Relaxed structures: Ti3NbSi2Ge2

In Ti3NbSi2Ge2 at 16 GPa, every Ge atom was replaced by C or Pb. Each began in the structure of Ti3NbSi2Ge2, and the atoms and the lattice relaxed at 16 GPa within its symmetry.

Ti3NbSi2Ge2 (Pmmm), at 16 GPa, relaxed in optB88-vdW (VASP):
{"group": "Pmmm", "cell": {"a": 3.552, "b": 4.347, "c": 7.437}, "sites": [["Ge", "2t", 0.5, 0.5, 0.2423], ["Nb", "1g", 0, 0.5, 0.5], ["Si", "2q", 0, 0, 0.2485], ["Ti", "1b", 0.5, 0, 0], ["Ti", "1d", 0.5, 0, 0.5], ["Ti", "1e", 0, 0.5, 0]]}

Ti3NbSi2Ge2 (Pmmm), at 16 GPa, relaxed in PBE (CP2K):
{"group": "Pmmm", "cell": {"a": 3.543, "b": 4.329, "c": 7.462}, "sites": [["Ge", "2t", 0.5, 0.5, 0.2431], ["Nb", "1g", 0, 0.5, 0.5], ["Si", "2q", 0, 0, 0.2488], ["Ti", "1b", 0.5, 0, 0], ["Ti", "1d", 0.5, 0, 0.5], ["Ti", "1e", 0, 0.5, 0]]}

Ti3NbSi2C2 (Pmmm), at 16 GPa, relaxed in r2SCAN (VASP):
{"group": "Pmmm", "cell": {"a": 3.349, "b": 4.479, "c": 6.435}, "sites": [["C", "2t", 0.5, 0.5, 0.2455], ["Nb", "1g", 0, 0.5, 0.5], ["Si", "2q", 0, 0, 0.2481], ["Ti", "1b", 0.5, 0, 0], ["Ti", "1d", 0.5, 0, 0.5], ["Ti", "1e", 0, 0.5, 0]]}

Ti3NbSi2C2 (Pmmm), at 16 GPa, relaxed in PBEsol (GPAW):
{"group": "Pmmm", "cell": {"a": 3.323, "b": 4.381, "c": 6.457}, "sites": [["C", "2t", 0.5, 0.5, 0.2451], ["Nb", "1g", 0, 0.5, 0.5], ["Si", "2q", 0, 0, 0.248], ["Ti", "1b", 0.5, 0, 0], ["Ti", "1d", 0.5, 0, 0.5], ["Ti", "1e", 0, 0.5, 0]]}

Ti3NbSi2C2 (Pmmm), at 16 GPa, relaxed in PBE (CP2K):
{"group": "Pmmm", "cell": {"a": 3.344, "b": 4.48, "c": 6.46}, "sites": [["C", "2t", 0.5, 0.5, 0.2455], ["Nb", "1g", 0, 0.5, 0.5], ["Si", "2q", 0, 0, 0.2482], ["Ti", "1b", 0.5, 0, 0], ["Ti", "1d", 0.5, 0, 0.5], ["Ti", "1e", 0, 0.5, 0]]}

Ti3NbSi2Pb2 (Pmmm), at 16 GPa, relaxed in r2SCAN (VASP):
{"group": "Pmmm", "cell": {"a": 3.746, "b": 4.481, "c": 7.786}, "sites": [["Nb", "1g", 0, 0.5, 0.5], ["Pb", "2t", 0.5, 0.5, 0.2429], ["Si", "2q", 0, 0, 0.2517], ["Ti", "1b", 0.5, 0, 0], ["Ti", "1d", 0.5, 0, 0.5], ["Ti", "1e", 0, 0.5, 0]]}

Ti3NbSi2Pb2 (Pmmm), at 16 GPa, relaxed in PBEsol (GPAW):
{"group": "Pmmm", "cell": {"a": 3.716, "b": 4.399, "c": 7.785}, "sites": [["Nb", "1g", 0, 0.5, 0.5], ["Pb", "2t", 0.5, 0.5, 0.2432], ["Si", "2q", 0, 0, 0.2511], ["Ti", "1b", 0.5, 0, 0], ["Ti", "1d", 0.5, 0, 0.5], ["Ti", "1e", 0, 0.5, 0]]}

Ti3NbSi2Pb2 (Pmmm), at 16 GPa, relaxed in optB88-vdW (VASP):
{"group": "Pmmm", "cell": {"a": 3.752, "b": 4.53, "c": 7.777}, "sites": [["Nb", "1g", 0, 0.5, 0.5], ["Pb", "2t", 0.5, 0.5, 0.2419], ["Si", "2q", 0, 0, 0.2516], ["Ti", "1b", 0.5, 0, 0], ["Ti", "1d", 0.5, 0, 0.5], ["Ti", "1e", 0, 0.5, 0]]}

Ti3NbSi2Pb2 (Pmmm), at 16 GPa, relaxed in PBE (CP2K):
{"group": "Pmmm", "cell": {"a": 3.734, "b": 4.488, "c": 7.88}, "sites": [["Nb", "1g", 0, 0.5, 0.5], ["Pb", "2t", 0.5, 0.5, 0.2429], ["Si", "2q", 0, 0, 0.2514], ["Ti", "1b", 0.5, 0, 0], ["Ti", "1d", 0.5, 0, 0.5], ["Ti", "1e", 0, 0.5, 0]]}
